Relaxed structures: CoSe

In a sheet of CoSe, one Se atom in 18 was replaced by S, As or Te. All runs used one cell of 36 atoms, in which the atoms and the in-plane lattice relaxed.

A sheet of CoSe, relaxed in r2SCAN (our DFT code):
36
Lattice="11.1184 0 0 -5.5592 9.6288 0 0 0 16.1469" pbc="T T F"
Se 0 2.14 6.556
Se 3.706 2.14 6.556
Se 7.412 2.14 6.556
Se -1.853 5.349 6.556
Se 1.853 5.349 6.556
Se 5.559 5.349 6.556
Se -3.706 8.559 6.556
Se 0 8.559 6.556
Se 3.706 8.559 6.556
Co 0 0 7.31
Co 3.706 0 7.31
Co 7.412 0 7.31
Co -1.853 3.21 7.31
Co 1.853 3.21 7.31
Co 5.559 3.21 7.31
Co -3.706 6.419 7.31
Co 0 6.419 7.31
Co 3.706 6.419 7.31
Co 0 2.14 8.837
Co 3.706 2.14 8.837
Co 7.412 2.14 8.837
Co -1.853 5.349 8.837
Co 1.853 5.349 8.837
Co 5.559 5.349 8.837
Co -3.706 8.559 8.837
Co 0 8.559 8.837
Co 3.706 8.559 8.837
Se 0 0 9.59
Se 3.706 0 9.59
Se 7.412 0 9.59
Se -1.853 3.21 9.59
Se 1.853 3.21 9.59
Se 5.559 3.21 9.59
Se -3.706 6.419 9.59
Se 0 6.419 9.59
Se 3.706 6.419 9.59

A sheet of CoSe, relaxed in PBEsol (our DFT code):
36
Lattice="11.027 0 0 -5.5135 9.5497 0 0 0 16.1469" pbc="T T F"
Se 0 2.122 6.551
Se 3.676 2.122 6.551
Se 7.351 2.122 6.551
Se -1.838 5.305 6.551
Se 1.838 5.305 6.551
Se 5.514 5.305 6.551
Se -3.676 8.489 6.551
Se 0 8.489 6.551
Se 3.676 8.489 6.551
Co 0 0 7.321
Co 3.676 0 7.321
Co 7.351 0 7.321
Co -1.838 3.183 7.321
Co 1.838 3.183 7.321
Co 5.514 3.183 7.321
Co -3.676 6.366 7.321
Co 0 6.366 7.321
Co 3.676 6.366 7.321
Co 0 2.122 8.826
Co 3.676 2.122 8.826
Co 7.351 2.122 8.826
Co -1.838 5.305 8.826
Co 1.838 5.305 8.826
Co 5.514 5.305 8.826
Co -3.676 8.489 8.826
Co 0 8.489 8.826
Co 3.676 8.489 8.826
Se 0 0 9.595
Se 3.676 0 9.595
Se 7.351 0 9.595
Se -1.838 3.183 9.595
Se 1.838 3.183 9.595
Se 5.514 3.183 9.595
Se -3.676 6.366 9.595
Se 0 6.366 9.595
Se 3.676 6.366 9.595

A sheet of CoSe, relaxed in SOGGA (VASP):
36
Lattice="10.9735 0 0 -5.4867 9.5033 0 0 0 16.1469" pbc="T T F"
Se 0 2.112 6.548
Se 3.658 2.112 6.548
Se 7.316 2.112 6.548
Se -1.829 5.28 6.548
Se 1.829 5.28 6.548
Se 5.487 5.28 6.548
Se -3.658 8.447 6.548
Se 0 8.447 6.548
Se 3.658 8.447 6.548
Co 0 0 7.327
Co 3.658 0 7.327
Co 7.316 0 7.327
Co -1.829 3.168 7.327
Co 1.829 3.168 7.327
Co 5.487 3.168 7.327
Co -3.658 6.336 7.327
Co 0 6.336 7.327
Co 3.658 6.336 7.327
Co 0 2.112 8.82
Co 3.658 2.112 8.82
Co 7.316 2.112 8.82
Co -1.829 5.28 8.82
Co 1.829 5.28 8.82
Co 5.487 5.28 8.82
Co -3.658 8.447 8.82
Co 0 8.447 8.82
Co 3.658 8.447 8.82
Se 0 0 9.599
Se 3.658 0 9.599
Se 7.316 0 9.599
Se -1.829 3.168 9.599
Se 1.829 3.168 9.599
Se 5.487 3.168 9.599
Se -3.658 6.336 9.599
Se 0 6.336 9.599
Se 3.658 6.336 9.599

A sheet of CoSe, relaxed in HSE06 (our DFT code):
36
Lattice="11.0737 0 0 -5.5368 9.5901 0 0 0 16.1469" pbc="T T F"
Se 0 2.131 6.586
Se 3.691 2.131 6.586
Se 7.382 2.131 6.586
Se -1.846 5.328 6.586
Se 1.846 5.328 6.586
Se 5.537 5.328 6.586
Se -3.691 8.525 6.586
Se 0 8.525 6.586
Se 3.691 8.525 6.586
Co 0 0 7.302
Co 3.691 0 7.302
Co 7.382 0 7.302
Co -1.846 3.197 7.302
Co 1.846 3.197 7.302
Co 5.537 3.197 7.302
Co -3.691 6.393 7.302
Co 0 6.393 7.302
Co 3.691 6.393 7.302
Co 0 2.131 8.845
Co 3.691 2.131 8.845
Co 7.382 2.131 8.845
Co -1.846 5.328 8.845
Co 1.846 5.328 8.845
Co 5.537 5.328 8.845
Co -3.691 8.525 8.845
Co 0 8.525 8.845
Co 3.691 8.525 8.845
Se 0 0 9.561
Se 3.691 0 9.561
Se 7.382 0 9.561
Se -1.846 3.197 9.561
Se 1.846 3.197 9.561
Se 5.537 3.197 9.561
Se -3.691 6.393 9.561
Se 0 6.393 9.561
Se 3.691 6.393 9.561

S substituting for Se in a sheet of CoSe, 1 in 18, relaxed in r2SCAN (our DFT code):
36
Lattice="11.0879 0 0 -5.5439 9.6024 0 0 0 16.1469" pbc="T T F"
Se 0 2.15 6.526
Se -3.682 8.527 6.526
Se 3.682 8.527 6.526
Se 3.693 2.132 6.563
Se 7.395 2.132 6.563
Se -1.849 5.334 6.577
Se 1.849 5.334 6.577
Se 5.544 5.338 6.563
Se 0 8.536 6.577
Co 0 0 7.259
Co -1.842 3.197 7.324
Co 1.842 3.197 7.324
Co 5.544 3.201 7.323
Co -3.696 6.409 7.324
Co 0 6.402 7.327
Co 3.696 6.409 7.324
Co -1.854 9.599 7.324
Co 1.854 9.599 7.324
Co 0 2.048 8.827
Co 3.689 2.13 8.848
Co 7.399 2.13 8.848
Co 5.544 5.343 8.848
Co -3.771 8.579 8.827
Co 3.771 8.579 8.827
Co -1.858 5.329 8.862
Co 1.858 5.329 8.862
Co 0 8.547 8.862
S 0 0 9.381
Se -1.825 3.179 9.6
Se 1.825 3.179 9.6
Se 5.544 3.201 9.599
Se -3.703 6.432 9.6
Se 0 6.402 9.604
Se 3.703 6.432 9.6
Se -1.878 9.594 9.6
Se 1.878 9.594 9.6

S substituting for Se in a sheet of CoSe, 1 in 18, relaxed in PBEsol (our DFT code):
36
Lattice="10.9975 0 0 -5.4988 9.5241 0 0 0 16.1469" pbc="T T F"
Se 0 2.134 6.518
Se -3.651 8.457 6.518
Se 3.651 8.457 6.518
Se 3.664 2.115 6.56
Se 7.334 2.115 6.56
Se -1.833 5.291 6.573
Se 1.834 5.291 6.573
Se 5.499 5.294 6.56
Se 0 8.467 6.573
Co 0 0 7.262
Co -1.826 3.171 7.336
Co 1.826 3.171 7.336
Co 5.499 3.175 7.335
Co 0 6.349 7.341
Co -3.666 6.357 7.336
Co 3.666 6.357 7.336
Co -1.84 9.52 7.336
Co 1.84 9.52 7.336
Co 0 2.034 8.814
Co 3.659 2.112 8.839
Co 7.339 2.112 8.839
Co 5.499 5.3 8.839
Co -3.738 8.507 8.814
Co 3.738 8.507 8.814
Co -1.842 5.286 8.851
Co 1.842 5.286 8.851
Co 0 8.477 8.851
S 0 0 9.379
Se -1.809 3.154 9.605
Se 1.809 3.154 9.605
Se 5.499 3.175 9.605
Se 0 6.349 9.612
Se -3.672 6.38 9.605
Se 3.672 6.38 9.605
Se -1.862 9.514 9.605
Se 1.862 9.514 9.605

S substituting for Se in a sheet of CoSe, 1 in 18, relaxed in SOGGA (VASP):
36
Lattice="10.9447 0 0 -5.4723 9.4784 0 0 0 16.1469" pbc="T T F"
Se 0 2.124 6.515
Se -3.633 8.416 6.515
Se 3.633 8.416 6.515
Se 3.646 2.105 6.556
Se 7.299 2.105 6.556
Se -1.825 5.265 6.569
Se 1.825 5.265 6.569
Se 5.472 5.269 6.556
Se 0 8.426 6.569
Co 0 0 7.266
Co -1.817 3.155 7.342
Co 1.817 3.155 7.342
Co 5.472 3.159 7.34
Co -3.648 6.327 7.342
Co 0 6.319 7.346
Co 3.648 6.327 7.342
Co -1.831 9.475 7.342
Co 1.831 9.475 7.342
Co 0 2.025 8.808
Co 3.641 2.102 8.833
Co 7.304 2.102 8.833
Co -1.834 5.26 8.846
Co 1.834 5.26 8.846
Co 5.472 5.275 8.833
Co 0 8.437 8.846
Co -3.718 8.466 8.808
Co 3.718 8.466 8.808
S 0 0 9.382
Se -1.8 3.139 9.609
Se 1.8 3.139 9.609
Se 5.472 3.159 9.608
Se -3.654 6.35 9.609
Se 0 6.319 9.614
Se 3.654 6.35 9.609
Se -1.854 9.468 9.609
Se 1.854 9.468 9.609

S substituting for Se in a sheet of CoSe, 1 in 18, relaxed in HSE06 (our DFT code) (doubtful: the cells may differ in a second way, such as a distortion that only some of them made, so their differences needn't come from the stated change):
36
Lattice="11.0689 0 0 -5.5344 9.5859 0 0 0 16.1469" pbc="T T F"
Se 3.643 2.103 6.628
Se 7.426 2.103 6.628
Se 0 2.158 6.556
Se -1.883 5.303 6.572
Se 1.883 5.303 6.572
Se 5.534 5.38 6.628
Se -3.666 8.507 6.556
Se 3.666 8.507 6.556
Se 0 8.565 6.572
Co 0 6.391 7.141
Co 0 0 7.211
Co 5.534 3.195 7.241
Co -1.817 3.204 7.364
Co 1.817 3.204 7.364
Co -3.669 6.41 7.364
Co 3.669 6.41 7.364
Co -1.851 9.558 7.364
Co 1.851 9.558 7.364
Co 0 2.028 8.833
Co -3.778 8.572 8.833
Co 3.778 8.572 8.833
Co 3.64 2.101 8.884
Co 7.429 2.101 8.884
Co -1.911 5.288 8.851
Co 1.911 5.288 8.851
Co 5.534 5.383 8.884
Co 0 8.597 8.851
S 0 0 9.304
Se 0 6.391 9.383
Se 5.534 3.195 9.466
Se -1.792 3.16 9.624
Se 1.792 3.16 9.624
Se -3.694 6.454 9.624
Se 3.694 6.454 9.624
Se -1.902 9.558 9.624
Se 1.902 9.558 9.624

As substituting for Se in a sheet of CoSe, 1 in 18, relaxed in r2SCAN (our DFT code):
36
Lattice="11.1056 0 0 -5.5528 9.6177 0 0 0 16.1469" pbc="T T F"
Se 0 2.142 6.544
Se 3.703 2.138 6.549
Se 7.402 2.138 6.549
Se 5.553 5.342 6.549
Se -3.698 8.547 6.544
Se 3.698 8.547 6.544
Se -1.859 5.338 6.569
Se 1.859 5.338 6.569
Se 0 8.559 6.569
Co 0 0 7.28
Co 3.694 0.004 7.318
Co 7.411 0.004 7.318
Co 1.851 3.197 7.318
Co 5.553 3.206 7.306
Co 9.255 3.197 7.318
Co 0 6.412 7.304
Co 3.709 6.416 7.318
Co 7.396 6.416 7.318
Co 0 2.134 8.828
Co 3.702 2.137 8.837
Co 7.404 2.137 8.837
Co -1.86 5.338 8.85
Co 1.86 5.338 8.85
Co 5.553 5.343 8.837
Co -3.705 8.551 8.828
Co 0 8.56 8.85
Co 3.705 8.551 8.828
As 0 0 9.556
Se 3.69 0.002 9.599
Se 7.415 0.002 9.599
Se 1.847 3.195 9.599
Se 5.553 3.206 9.585
Se 9.258 3.195 9.599
Se 0 6.412 9.581
Se 3.71 6.42 9.599
Se 7.396 6.42 9.599

As substituting for Se in a sheet of CoSe, 1 in 18, relaxed in PBEsol (our DFT code):
36
Lattice="11.0156 0 0 -5.5078 9.5398 0 0 0 16.1469" pbc="T T F"
Se 0 2.126 6.541
Se 3.673 2.121 6.544
Se 7.342 2.121 6.544
Se 5.508 5.298 6.544
Se -3.667 8.477 6.541
Se 3.667 8.477 6.541
Se -1.843 5.296 6.564
Se 1.843 5.296 6.564
Se 0 8.488 6.564
Co 0 0 7.287
Co 3.666 0.005 7.329
Co 7.349 0.005 7.329
Co 1.837 3.173 7.329
Co 5.508 3.18 7.317
Co 9.178 3.173 7.329
Co 0 6.36 7.317
Co 3.679 6.362 7.329
Co 7.337 6.362 7.329
Co 0 2.122 8.818
Co 3.671 2.12 8.825
Co 7.344 2.12 8.825
Co -1.844 5.295 8.838
Co 1.844 5.295 8.838
Co 5.508 5.3 8.825
Co -3.67 8.479 8.818
Co 0 8.489 8.838
Co 3.67 8.479 8.818
As 0 0 9.562
Se 3.662 0.003 9.604
Se 7.354 0.003 9.604
Se 1.833 3.17 9.604
Se 5.508 3.18 9.589
Se 9.182 3.17 9.604
Se 0 6.36 9.588
Se 3.679 6.367 9.604
Se 7.336 6.367 9.604

As substituting for Se in a sheet of CoSe, 1 in 18, relaxed in SOGGA (VASP):
36
Lattice="10.9638 0 0 -5.4819 9.495 0 0 0 16.1469" pbc="T T F"
Se 0 2.116 6.537
Se 3.656 2.111 6.54
Se 7.307 2.111 6.54
Se 5.482 5.273 6.54
Se -3.649 8.437 6.537
Se 3.649 8.437 6.537
Se -1.834 5.271 6.561
Se 1.834 5.271 6.561
Se 0 8.448 6.561
Co 0 0 7.292
Co 3.649 0.005 7.335
Co 7.315 0.005 7.335
Co 1.829 3.158 7.335
Co 5.482 3.165 7.323
Co 9.135 3.158 7.335
Co 0 6.33 7.322
Co 3.662 6.332 7.335
Co 7.302 6.332 7.335
Co 0 2.113 8.812
Co 3.654 2.11 8.819
Co 7.31 2.11 8.819
Co -1.835 5.27 8.832
Co 1.835 5.27 8.832
Co 5.482 5.275 8.819
Co -3.652 8.438 8.812
Co 0 8.449 8.832
Co 3.652 8.438 8.812
As 0 0 9.566
Se 3.645 0.003 9.608
Se 7.319 0.003 9.608
Se 1.825 3.155 9.608
Se 5.482 3.165 9.593
Se 9.139 3.155 9.608
Se 0 6.33 9.591
Se 3.662 6.337 9.608
Se 7.302 6.337 9.608

As substituting for Se in a sheet of CoSe, 1 in 18, relaxed in HSE06 (our DFT code) (doubtful: the cells may differ in a second way, such as a distortion that only some of them made, so their differences needn't come from the stated change):
36
Lattice="11.0599 0 0 -5.5299 9.5781 0 0 0 16.1469" pbc="T T F"
Se 0 2.124 6.494
Se -3.69 8.516 6.494
Se 3.69 8.516 6.494
Se 3.693 2.132 6.625
Se 7.367 2.132 6.625
Se -1.91 5.283 6.605
Se 1.91 5.283 6.605
Se 5.53 5.314 6.625
Se 0 8.591 6.605
Co 0 0 7.183
Co 0 6.385 7.157
Co -1.814 3.146 7.337
Co 1.814 3.146 7.337
Co -3.713 6.434 7.337
Co 3.713 6.434 7.337
Co -1.898 9.577 7.337
Co 1.898 9.577 7.337
Co 5.53 3.193 7.378
Co 0 2.123 8.775
Co -3.691 8.516 8.775
Co 3.691 8.516 8.775
Co 3.693 2.132 8.902
Co 7.367 2.132 8.902
Co -1.928 5.272 8.861
Co 1.928 5.272 8.861
Co 5.53 5.313 8.902
Co 0 8.612 8.861
Se 0 6.385 9.389
As 0 0 9.462
Se 3.635 0.001 9.607
Se 7.425 0.001 9.607
Se 1.819 3.147 9.607
Se 9.241 3.147 9.607
Se 5.53 3.193 9.629
Se 3.714 6.43 9.607
Se 7.346 6.43 9.607

Te substituting for Se in a sheet of CoSe, 1 in 18, relaxed in r2SCAN (our DFT code):
36
Lattice="11.1496 0 0 -5.5748 9.6559 0 0 0 16.1469" pbc="T T F"
Se 3.718 2.147 6.544
Se 7.431 2.147 6.544
Se -1.859 5.364 6.54
Se 1.859 5.364 6.54
Se 5.575 5.363 6.544
Se 0 8.584 6.54
Se 0 2.134 6.584
Se -3.726 8.589 6.584
Se 3.726 8.589 6.584
Co 0 0 7.342
Co 3.722 0.004 7.297
Co 7.428 0.004 7.297
Co 1.865 3.221 7.297
Co 5.575 3.219 7.291
Co 9.285 3.221 7.297
Co 0 6.437 7.292
Co 3.718 6.431 7.297
Co 7.432 6.431 7.297
Co 0 2.242 8.847
Co 3.729 2.153 8.82
Co 7.42 2.153 8.82
Co 5.575 5.349 8.82
Co -1.853 5.368 8.816
Co 1.853 5.368 8.816
Co -3.633 8.535 8.847
Co 3.633 8.535 8.847
Co 0 8.576 8.816
Se 3.747 0.016 9.584
Se 7.402 0.016 9.584
Se 1.888 3.237 9.584
Se 5.575 3.219 9.579
Se 9.262 3.237 9.584
Se 0 6.437 9.574
Se 3.715 6.402 9.584
Se 7.434 6.402 9.584
Te 0 0 9.826

Te substituting for Se in a sheet of CoSe, 1 in 18, relaxed in PBEsol (our DFT code):
36
Lattice="11.057 0 0 -5.5285 9.5756 0 0 0 16.1469" pbc="T T F"
Se 3.687 2.129 6.539
Se 7.37 2.129 6.539
Se -1.843 5.32 6.534
Se 1.843 5.32 6.534
Se 5.529 5.318 6.539
Se 0 8.512 6.534
Se 0 2.115 6.582
Se -3.697 8.518 6.582
Se 3.697 8.518 6.582
Co 3.692 0.004 7.307
Co 7.365 0.004 7.307
Co 1.849 3.195 7.307
Co 5.529 3.192 7.302
Co 9.208 3.195 7.307
Co 0 6.384 7.3
Co 3.686 6.377 7.307
Co 7.371 6.377 7.307
Co 0 0 7.362
Co 3.698 2.135 8.807
Co 7.359 2.135 8.807
Co 0 2.218 8.837
Co -1.837 5.323 8.804
Co 1.837 5.323 8.804
Co 5.529 5.305 8.807
Co -3.607 8.466 8.837
Co 0 8.505 8.804
Co 3.607 8.466 8.837
Se 3.715 0.017 9.589
Se 7.342 0.017 9.589
Se 1.872 3.209 9.589
Se 5.529 3.192 9.583
Se 9.185 3.209 9.589
Se 0 6.384 9.576
Se 3.686 6.35 9.589
Se 7.371 6.35 9.589
Te 0 0 9.839

Te substituting for Se in a sheet of CoSe, 1 in 18, relaxed in SOGGA (VASP):
36
Lattice="11.0021 0 0 -5.501 9.5281 0 0 0 16.1469" pbc="T T F"
Se 3.669 2.118 6.535
Se 7.333 2.118 6.535
Se -1.834 5.293 6.531
Se 1.834 5.293 6.531
Se 5.501 5.292 6.535
Se 0 8.47 6.531
Se 0 2.105 6.577
Se -3.678 8.476 6.577
Se 3.678 8.476 6.577
Co 3.673 0.004 7.313
Co 7.329 0.004 7.313
Co 1.84 3.179 7.313
Co 5.501 3.176 7.308
Co 9.162 3.179 7.313
Co 3.668 6.345 7.313
Co 7.334 6.345 7.313
Co 0 6.352 7.307
Co 0 0 7.368
Co 3.68 2.125 8.802
Co 7.322 2.125 8.802
Co 0 2.206 8.83
Co -1.828 5.297 8.799
Co 1.828 5.297 8.799
Co 5.501 5.279 8.802
Co -3.59 8.425 8.83
Co 3.59 8.425 8.83
Co 0 8.463 8.799
Se 3.696 0.017 9.593
Se 7.306 0.017 9.593
Se 1.863 3.192 9.593
Se 5.501 3.176 9.588
Se 9.139 3.192 9.593
Se 3.668 6.319 9.593
Se 7.334 6.319 9.593
Se 0 6.352 9.581
Te 0 0 9.84

Te substituting for Se in a sheet of CoSe, 1 in 18, relaxed in HSE06 (our DFT code) (doubtful: the cells may differ in a second way, such as a distortion that only some of them made, so their differences needn't come from the stated change):
36
Lattice="11.1259 0 0 -5.563 9.6353 0 0 0 16.1469" pbc="T T F"
Se 3.73 2.153 6.516
Se 7.396 2.153 6.516
Se 5.563 5.329 6.516
Se 0 2.183 6.588
Se -3.672 8.544 6.588
Se 3.672 8.544 6.588
Se -1.87 5.344 6.653
Se 1.87 5.344 6.653
Se 0 8.583 6.653
Co 0 0 7.146
Co 5.563 3.212 7.234
Co 3.701 0.046 7.306
Co 7.425 0.046 7.306
Co 1.89 3.182 7.306
Co 9.236 3.182 7.306
Co 3.753 6.407 7.306
Co 7.373 6.407 7.306
Co 0 6.424 7.384
Co 3.76 2.171 8.782
Co 7.366 2.171 8.782
Co 0 2.356 8.833
Co 5.563 5.294 8.782
Co -3.523 8.458 8.833
Co 3.523 8.458 8.833
Co -1.845 5.358 8.897
Co 1.845 5.358 8.897
Co 0 8.554 8.897
Se 5.563 3.212 9.542
Te 0 0 9.587
Se 3.757 0.069 9.58
Se 7.369 0.069 9.58
Se 1.939 3.219 9.58
Se 9.187 3.219 9.58
Se 3.745 6.347 9.58
Se 7.381 6.347 9.58
Se 0 6.424 9.629
